Relaxed structures: Cr2OSBr2

In Cr2OSBr2, every Br atom was replaced by Cl or I. Each began in the structure of Cr2OSBr2, and the atoms and the lattice relaxed within its symmetry.

Cr2OSBr2 (Pmm2), spin-polarized, unstable to distortion according to a learned potential, relaxed in r2SCAN+rVV10 (VASP):
{"group": "Pmm2", "cell": {"a": 3.381, "b": 4.45, "c": 8.06}, "sites": [["Br", "1a", 0, 0, 0.668], ["Br", "1d", 0.5, 0.5, 0.3436], ["Cr", "1b", 0, 0.5, 0.118], ["Cr", "1c", 0.5, 0, 0.8962], ["O", "1a", 0, 0, 0.0506], ["S", "1d", 0.5, 0.5, 0.9236]]}

Cr2OSBr2 (Pmm2), spin-polarized, unstable to distortion according to a learned potential, relaxed in LDA (CP2K):
{"group": "Pmm2", "cell": {"a": 3.324, "b": 4.347, "c": 7.912}, "sites": [["Br", "1a", 0, 0, 0.6655], ["Br", "1d", 0.5, 0.5, 0.3475], ["Cr", "1b", 0, 0.5, 0.1182], ["Cr", "1c", 0.5, 0, 0.8947], ["O", "1a", 0, 0, 0.0484], ["S", "1d", 0.5, 0.5, 0.9256]]}

Cr2OSCl2 (Pmm2), spin-polarized, unstable to distortion according to a learned potential, relaxed in rev-vdW-DF2 (VASP):
{"group": "Pmm2", "cell": {"a": 3.28, "b": 4.457, "c": 7.446}, "sites": [["Cl", "1a", 0, 0, 0.66], ["Cl", "1d", 0.5, 0.5, 0.3545], ["Cr", "1b", 0, 0.5, 0.1298], ["Cr", "1c", 0.5, 0, 0.8855], ["O", "1a", 0, 0, 0.0552], ["S", "1d", 0.5, 0.5, 0.915]]}

Cr2OSCl2 (Pmm2), spin-polarized, unstable to distortion according to a learned potential, relaxed in LDA (CP2K):
{"group": "Pmm2", "cell": {"a": 3.218, "b": 4.375, "c": 7.251}, "sites": [["Cl", "1a", 0, 0, 0.6564], ["Cl", "1d", 0.5, 0.5, 0.3591], ["Cr", "1b", 0, 0.5, 0.131], ["Cr", "1c", 0.5, 0, 0.8844], ["O", "1a", 0, 0, 0.0554], ["S", "1d", 0.5, 0.5, 0.9137]]}

Cr2OSI2 (Pmm2), spin-polarized, unstable to distortion according to a learned potential, relaxed in rev-vdW-DF2 (VASP):
{"group": "Pmm2", "cell": {"a": 3.553, "b": 4.393, "c": 8.821}, "sites": [["Cr", "1b", 0, 0.5, 0.1054], ["Cr", "1c", 0.5, 0, 0.9042], ["I", "1a", 0, 0, 0.6754], ["I", "1d", 0.5, 0.5, 0.3347], ["O", "1a", 0, 0, 0.0429], ["S", "1d", 0.5, 0.5, 0.9375]]}

Cr2OSI2 (Pmm2), spin-polarized, unstable to distortion according to a learned potential, relaxed in LDA (CP2K):
{"group": "Pmm2", "cell": {"a": 3.497, "b": 4.314, "c": 8.676}, "sites": [["Cr", "1b", 0, 0.5, 0.105], ["Cr", "1c", 0.5, 0, 0.9046], ["I", "1a", 0, 0, 0.6741], ["I", "1d", 0.5, 0.5, 0.3365], ["O", "1a", 0, 0, 0.0417], ["S", "1d", 0.5, 0.5, 0.9381]]}

Cr2OSCl2 (Pmm2), held on the lattice of Cr2OSBr2, spin-polarized, relaxed in r2SCAN+rVV10 (VASP):
{"group": "Pmm2", "cell": {"a": 3.38, "b": 4.45, "c": 8.054}, "sites": [["Cl", "1a", 0, 0, 0.6873], ["Cl", "1d", 0.5, 0.5, 0.3245], ["Cr", "1b", 0, 0.5, 0.1198], ["Cr", "1c", 0.5, 0, 0.894], ["O", "1a", 0, 0, 0.0505], ["S", "1d", 0.5, 0.5, 0.9239]]}

Cr2OSCl2 (Pmm2), held on the lattice of Cr2OSBr2, spin-polarized, relaxed in rev-vdW-DF2 (VASP):
{"group": "Pmm2", "cell": {"a": 3.381, "b": 4.428, "c": 8.079}, "sites": [["Cl", "1a", 0, 0, 0.6871], ["Cl", "1d", 0.5, 0.5, 0.3253], ["Cr", "1b", 0, 0.5, 0.1202], ["Cr", "1c", 0.5, 0, 0.8922], ["O", "1a", 0, 0, 0.0486], ["S", "1d", 0.5, 0.5, 0.9266]]}

Cr2OSCl2 (Pmm2), held on the lattice of Cr2OSBr2, spin-polarized, relaxed in LDA (CP2K):
{"group": "Pmm2", "cell": {"a": 3.324, "b": 4.348, "c": 7.911}, "sites": [["Cl", "1a", 0, 0, 0.6867], ["Cl", "1d", 0.5, 0.5, 0.3263], ["Cr", "1b", 0, 0.5, 0.1202], ["Cr", "1c", 0.5, 0, 0.8924], ["O", "1a", 0, 0, 0.0487], ["S", "1d", 0.5, 0.5, 0.9257]]}
